Relaxed structures: TaNbRh6

Biaxial strain was applied to TaNbRh6 in the (001) plane. Positive strain is tensile. The atoms and the rest of the lattice relaxed, so that the only stress is the imposed one.

TaNbRh6 (P4/mmm), -1.5% biaxial strain in the (001) plane, relaxed in r2SCAN (VASP):
{"group": "P4/mmm", "cell": {"a": 5.388, "c": 3.924}, "sites": [["Nb", "1c", 0.5, 0.5, 0], ["Rh", "2f", 0, 0.5, 0], ["Rh", "4k", 0.2499, 0.2499, 0.5], ["Ta", "1a", 0, 0, 0]]}

TaNbRh6 (P4/mmm), -1.5% biaxial strain in the (001) plane, relaxed in PBEsol (GPAW):
{"group": "P4/mmm", "cell": {"a": 5.366, "c": 3.907}, "sites": [["Nb", "1c", 0.5, 0.5, 0], ["Rh", "2f", 0, 0.5, 0], ["Rh", "4k", 0.2502, 0.2502, 0.5], ["Ta", "1a", 0, 0, 0]]}

TaNbRh6 (P4/mmm), -3% biaxial strain in the (001) plane, relaxed in r2SCAN (VASP):
{"group": "P4/mmm", "cell": {"a": 5.306, "c": 3.977}, "sites": [["Nb", "1c", 0.5, 0.5, 0], ["Rh", "2f", 0, 0.5, 0], ["Rh", "4k", 0.25, 0.25, 0.5], ["Ta", "1a", 0, 0, 0]]}

TaNbRh6 (P4/mmm), -3% biaxial strain in the (001) plane, relaxed in PBEsol (GPAW):
{"group": "P4/mmm", "cell": {"a": 5.285, "c": 3.96}, "sites": [["Nb", "1c", 0.5, 0.5, 0], ["Rh", "2f", 0, 0.5, 0], ["Rh", "4k", 0.2502, 0.2502, 0.5], ["Ta", "1a", 0, 0, 0]]}

TaNbRh6 (P4/mmm), -4.5% biaxial strain in the (001) plane, relaxed in r2SCAN (VASP):
{"group": "P4/mmm", "cell": {"a": 5.224, "c": 4.033}, "sites": [["Nb", "1c", 0.5, 0.5, 0], ["Rh", "2f", 0, 0.5, 0], ["Rh", "4k", 0.25, 0.25, 0.5], ["Ta", "1a", 0, 0, 0]]}

TaNbRh6 (P4/mmm), -4.5% biaxial strain in the (001) plane, relaxed in PBEsol (GPAW):
{"group": "P4/mmm", "cell": {"a": 5.203, "c": 4.017}, "sites": [["Nb", "1c", 0.5, 0.5, 0], ["Rh", "2f", 0, 0.5, 0], ["Rh", "4k", 0.2501, 0.2501, 0.5], ["Ta", "1a", 0, 0, 0]]}

TaNbRh6 (P4/mmm), -4.5% biaxial strain in the (001) plane, relaxed in MS1 (VASP):
{"group": "P4/mmm", "cell": {"a": 5.203, "c": 4.01}, "sites": [["Nb", "1c", 0.5, 0.5, 0], ["Rh", "2f", 0, 0.5, 0], ["Rh", "4k", 0.2499, 0.2499, 0.5], ["Ta", "1a", 0, 0, 0]]}

TaNbRh6 (P4/mmm), -4.5% biaxial strain in the (001) plane, other dimensions held, relaxed in r2SCAN (VASP):
{"group": "P4/mmm", "cell": {"a": 5.224, "c": 3.871}, "sites": [["Nb", "1c", 0.5, 0.5, 0], ["Rh", "2f", 0, 0.5, 0], ["Rh", "4k", 0.2501, 0.2501, 0.5], ["Ta", "1a", 0, 0, 0]]}

TaNbRh6 (P4/mmm), -4.5% biaxial strain in the (001) plane, other dimensions held, relaxed in PBEsol (GPAW):
{"group": "P4/mmm", "cell": {"a": 5.203, "c": 3.855}, "sites": [["Nb", "1c", 0.5, 0.5, 0], ["Rh", "2f", 0, 0.5, 0], ["Rh", "4k", 0.2503, 0.2503, 0.5], ["Ta", "1a", 0, 0, 0]]}
